Ru9Ir5 (P3m1)

The starting structure is that of Ru (P6_3/mmc), with 5/14 of the Ru replaced by Ir in one ordered arrangement.

How was it computed?
Structure relaxed by r2SCAN in our DFT code. Relaxed separately: PBEsol (our DFT code), the machine-learned potential PET-OMat-S and the hybrid HSE12s (our DFT code).

Computing times, on virtual CPUs of a shared AMD EPYC server
Method | k-points | One run
r2SCAN (our DFT code) | 14×14×1 | 89 s on 1 CPU
r2SCAN (VASP) | 14×14×1 | not given
PBEsol (our DFT code) | 14×14×1 | 51 s on 1 CPU
r2SCAN+D3(BJ)+SOC (our DFT code) | 14×14×1 | 2.1 min on 2 CPUs
HSE12s (our DFT code) | 13×13×1 | 51 s on 8 CPUs
HSE06 (our DFT code) | 13×13×1 | 51 s on 8 CPUs
PET-OMat-S | n/a | under 1 s on 1 CPU
One run is the wall time to compute the 14-atom cell from scratch, at fixed geometry with those k-points, plus any analysis of its bands, orbitals and charges, which differs between methods.

HSE12s tends to make a metal's bands too wide and its moments too large, so a GGA is often nearer to measurement. HSE12s is a refit of the screened hybrid HSE06, with more exact exchange of half the range. The density of states is a broadened average over interpolated bands, and can be 20% or more from the value at the Fermi level itself. The k-mesh alone can make changes of about 3% in the density of states, so its trend here is hardly resolved.

Where are the atoms?
The crystal is trigonal (P3m1). Its primitive cell in POSCAR format:
Ru9Ir5
1.0
2.7146 0 0
-1.3573 2.3509 0
0 0 30.182
Ru Ir
9 5
Direct
0.6667 0.3333 0.2525
0.3333 0.6667 0.3224
0.6667 0.3333 0.3931
0.3333 0.6667 0.463
0.6667 0.3333 0.6805
0.3333 0.6667 0.7503
0.6667 0.3333 0.8209
0.3333 0.6667 0.8917
0.6667 0.3333 0.9614
0.3333 0.6667 0.033
0.6667 0.3333 0.107
0.3333 0.6667 0.1809
0.6667 0.3333 0.5345
0.3333 0.6667 0.609

What is known of its stability?
At 0 K, PBEsol finds no imaginary vibration at the zone centre.

What does the calculation predict?
Method | Formation energy (eV/atom) | Bulk modulus (GPa) | Density of states within 0.4 eV of E_F (states/eV per atom) | Shear modulus (GPa)
r2SCAN | −0.005 | n/a | 0.85 | n/a
PBEsol | −0.006 | 363 | 0.87 | 192
PET-OMat-S | −0.006 | 309 | n/a | 156
HSE12s | n/a | n/a | 0.68 | n/a